WNbAl10 (P312)

This crystal was derived from WMoAl10 (P312; itself made from MoAl5 by substitution) by replacing Mo by Nb.

PBE: plane-wave DFT (VASP), gave the structure
SevenNet-l3i5: machine-learned potential, relaxed for itself
r2SCAN: meta-GGA DFT (our DFT code), relaxed for itself
LDA: plane-wave DFT (our DFT code), relaxed for itself

Computing times, on virtual CPUs of a shared Intel Xeon (Granite Rapids) server
Method | k-points | One run
PBE (VASP) | 8×8×4 | not given
LDA (our DFT code) | 8×8×4 | 13 s on 1 CPU
r2SCAN (our DFT code) | 8×8×4 | 38 s on 1 CPU
SevenNet-l3i5 | n/a | under 1 s on 1 CPU
One run is the wall time to compute the 12-atom cell from scratch, at fixed geometry with those k-points, plus any analysis of its bands, orbitals and charges, which differs between methods.

The density of states is a broadened average over interpolated bands, and can be 20% or more from the value at the Fermi level itself. The orbitals' densities at the program's own Fermi level add up to more than the PBE density of states. Two such values in three are over 10% too low, and some by half.

The crystal is trigonal (P312). Its primitive cell in extended XYZ format, in Å:
12
Lattice="4.9511 0 0 -2.4755 4.2877 0 0 0 8.983" pbc="T T T"
Al 3.29 0.023 6.724
Al 3.287 2.838 6.724
Al 1.664 2.838 2.259
Al 0 0 4.491
Al 1.661 0.023 2.259
Al 2.476 1.429 0
Al 0.85 1.427 6.724
Al 0 0 0
Al 0 2.858 4.491
Al 4.101 1.427 2.259
Nb 0 2.858 0
W 2.476 1.429 4.491

At 0 K, SevenNet-l3i5 finds no imaginary vibration in a supercell of 48 atoms.

Formation energy (eV/atom): PBE gives −0.196, SevenNet-l3i5 gives −0.206, r2SCAN gives −0.218, LDA gives −0.201
Volume per atom (Å³): PBE gives 15.89, SevenNet-l3i5 gives 15.76, r2SCAN gives 15.54, LDA gives 15.21
Bulk modulus (GPa): SevenNet-l3i5 gives 119
Density of states within 0.4 eV of E_F (states/eV per atom): PBE gives 0.30, r2SCAN gives 0.27, LDA gives 0.29

It has no band gap in PBE.